Relaxed structures: Cd3Zn3S5Se

In Cd3Zn3S5Se, every Cd atom was replaced by Mg or Hg. Each began in the structure of Cd3Zn3S5Se, and the atoms and the lattice relaxed within its symmetry.

Mg3Zn3S5Se (P3m1), held on the lattice of Cd3Zn3S5Se, relaxed in PBEsol (VASP):
{"group": "P3m1", "cell": {"a": 3.977, "c": 19.683}, "sites": [["Mg", "1a", 0, 0, 0.0062], ["Mg", "1b", "1/3", "2/3", 0.335], ["Mg", "1b", "1/3", "2/3", 0.6633], ["S", "1a", 0, 0, 0.3783], ["S", "1b", "1/3", "2/3", 0.2078], ["S", "1b", "1/3", "2/3", 0.536], ["S", "1c", "2/3", "1/3", 0.05], ["S", "1c", "2/3", "1/3", 0.707], ["Se", "1a", 0, 0, 0.8721], ["Zn", "1a", 0, 0, 0.498], ["Zn", "1c", "2/3", "1/3", 0.1699], ["Zn", "1c", "2/3", "1/3", 0.8265]]}
